Relaxed structures: GeSi6C

In GeSi6C, one Ge atom in 4 was replaced by As or Sb. All runs used one cell of 32 atoms, in which the atoms and the lattice relaxed.

GeSi6C (Pm), relaxed in PBEsol (GPAW):
{"group": "Pm", "cell": {"a": 6.064, "b": 3.627, "c": 6.395, "beta": 90.51}, "sites": [["C", "1b", 0.4378, 0.5, 0.6767], ["Ge", "1b", 0.5494, 0.5, 0.3738], ["Si", "1a", 0.0458, 0, 0.1579], ["Si", "1a", 0.4296, 0, 0.1601], ["Si", "1a", 0.5416, 0, 0.7994], ["Si", "1a", 0.9364, 0, 0.8133], ["Si", "1b", 0.1186, 0.5, 0.6694], ["Si", "1b", 0.9409, 0.5, 0.3494]]}

As substituting for Ge in GeSi6C (Pm), 1 in 4, relaxed in PBEsol (GPAW):
32
Lattice="-6.0096 0 6.3712 6.0693 0 6.428 -6.0395 7.2884 -0.0284" pbc="T T T"
Si -0.376 0 1.205
Si -2.766 3.624 1.289
C -3.382 5.453 2.038
C -3.402 1.822 2.057
Si -5.313 5.463 2.083
Ge -2.723 1.822 4.005
Ge -2.698 5.461 3.981
Si -6.363 5.477 4.132
Si -0.34 1.822 4.153
Si -9.469 7.279 5.333
Si 0.305 0.013 5.378
Si 0.305 3.631 5.378
Si -5.761 3.665 5.371
Si -3.43 3.653 5.362
Si -3.405 7.268 5.361
Si -6.386 3.644 7.576
Si -0.347 3.653 7.583
Si -8.775 7.26 7.641
Si -6.386 7.279 7.554
Si 3.303 0.02 7.717
Si -2.735 3.672 7.67
C -3.352 5.48 8.437
Si -5.283 1.822 8.481
C -3.341 1.822 8.454
Si 0.729 1.822 8.505
Si -5.283 5.47 8.482
As -2.668 1.822 10.414
Ge -2.668 5.472 10.381
Si -6.333 5.456 10.532
Si -0.275 1.822 10.592
Si -3.376 3.665 11.761
Si -5.731 7.268 11.771

Sb substituting for Ge in GeSi6C (Pm), 1 in 4, relaxed in PBEsol (GPAW):
32
Lattice="-6.033 0 6.4009 6.0912 0 6.4564 -6.0621 7.3326 -0.0278" pbc="T T T"
Si -6.45 7.322 1.172
Si -2.782 3.677 1.315
C -3.391 1.833 2.052
Si -5.341 5.502 2.095
C -3.405 5.511 2.055
Ge -2.715 1.833 4.007
Ge -2.714 5.49 3.991
Si -6.399 5.494 4.15
Si -0.323 1.833 4.173
Si -9.469 7.326 5.334
Si -5.738 3.705 5.405
Si -3.407 3.673 5.362
Si 0.258 3.67 5.41
Si -5.804 7.329 5.382
Si -3.482 7.198 5.462
Si -6.421 3.677 7.601
Si -0.353 3.671 7.633
Si -6.415 7.328 7.605
Si -2.754 3.689 7.68
Si -8.816 7.31 7.652
Si -2.753 7.322 7.744
C -3.396 1.833 8.391
Si -5.336 1.833 8.494
Si 0.764 1.833 8.525
Si -5.311 5.497 8.523
C -3.376 5.488 8.484
Ge -2.685 5.509 10.419
Sb -2.668 1.833 10.492
Si -6.37 5.505 10.578
Si -0.13 1.833 10.653
Si -5.709 7.294 11.833
Si -3.452 3.801 11.89
